Relaxed structures: CdHgSeTe

Films of CdHgSeTe were cut with (010) or (110) faces. Each has the bulk's composition, and bare surfaces. Indices refer to the conventional cell of the ordered crystal (Pmc21). The in-plane lattice was held at the bulk's, and all atoms relaxed.

CdHgSeTe (Pmc21), relaxed in HSE06:
{"group": "Pmc2_1", "cell": {"a": 4.504, "b": 7.774, "c": 7.361}, "sites": [["Cd", "2b", 0.5, 0.1821, 0.5127], ["Hg", "2a", 0, 0.3402, 0.988], ["Se", "2a", 0, 0.3373, 0.6228], ["Te", "2b", 0.5, 0.1676, 0.1266]]}

The (010) surface of CdHgSeTe (Pmc21), 7.7 Å film, relaxed in HSE06:
8
Lattice="7.3612 0 0 0 4.5041 0 0 0 18.1279" pbc="T T F"
Te 0.87 2.252 6.207
Cd 3.424 2.252 7.221
Hg 0.237 0 7.71
Se 4.671 0 7.825
Se 0.99 0 10.302
Hg 3.917 0 10.418
Cd 7.105 2.252 10.907
Te 4.55 2.252 11.921

The (010) surface of CdHgSeTe (Pmc21), 7.7 Å film, relaxed in PBEsol:
8
Lattice="7.3028 0 0 0 4.4581 0 0 0 18.1279" pbc="T T F"
Te 0.843 2.229 6.26
Cd 3.379 2.229 7.262
Hg 0.242 0 7.787
Se 4.664 0 7.786
Se 1.013 0 10.342
Hg 3.894 0 10.341
Cd 7.031 2.229 10.866
Te 4.494 2.229 11.868

The (010) surface of CdHgSeTe (Pmc21), 7.7 Å film, relaxed in r2SCAN:
8
Lattice="7.3693 0 0 0 4.504 0 0 0 18.1279" pbc="T T F"
Te 0.847 2.252 6.22
Cd 3.401 2.252 7.246
Hg 0.285 0 7.759
Se 4.679 0 7.78
Se 0.994 0 10.348
Hg 3.969 0 10.368
Cd 7.086 2.252 10.882
Te 4.532 2.252 11.908

The (110) surface of CdHgSeTe (Pmc21), 7.7 Å film, relaxed in HSE06:
16
Lattice="7.3612 0 0 0 8.9845 0 0 0 18.2585" pbc="T T F"
Te 4.573 2.235 6.169
Se 4.576 6.755 6.379
Cd 7.098 2.366 7.207
Hg 6.961 6.596 7.23
Hg 3.928 4.508 7.624
Cd 3.938 8.947 7.727
Se 1.03 4.519 7.94
Te 1.021 8.949 7.872
Se 4.711 8.975 10.319
Te 4.702 4.546 10.386
Cd 0.257 4.548 10.531
Hg 0.247 0.002 10.634
Hg 3.28 6.899 11.029
Cd 3.417 2.145 11.051
Se 0.896 6.74 11.88
Te 0.892 2.275 12.089

The (110) surface of CdHgSeTe (Pmc21), 7.7 Å film, relaxed in PBEsol:
16
Lattice="7.3028 0 0 0 8.8984 0 0 0 18.2585" pbc="T T F"
Te 4.52 2.214 6.216
Se 4.509 6.691 6.409
Cd 7.023 2.34 7.261
Hg 6.883 6.522 7.263
Hg 3.914 4.467 7.703
Te 1.036 8.856 7.836
Cd 3.931 8.862 7.777
Se 1.047 4.473 7.931
Se 4.698 8.893 10.328
Te 4.687 4.509 10.422
Cd 0.279 4.503 10.481
Hg 0.262 0 10.555
Cd 3.372 2.127 10.997
Hg 3.232 6.844 10.996
Se 0.858 6.674 11.85
Te 0.869 2.253 12.042

The (110) surface of CdHgSeTe (Pmc21), 7.7 Å film, relaxed in r2SCAN:
16
Lattice="7.3693 0 0 0 8.9744 0 0 0 18.2585" pbc="T T F"
Te 4.572 2.244 6.176
Se 4.553 6.747 6.391
Cd 7.091 2.355 7.239
Hg 6.931 6.538 7.251
Hg 3.983 4.494 7.697
Cd 3.955 8.946 7.741
Te 1.031 8.918 7.811
Se 1.046 4.498 7.943
Se 4.73 0.007 10.315
Te 4.715 4.562 10.448
Cd 0.27 4.533 10.518
Hg 0.299 0.011 10.562
Cd 3.406 2.15 11.02
Hg 3.247 6.942 11.008
Se 0.868 6.733 11.868
Te 0.888 2.261 12.083
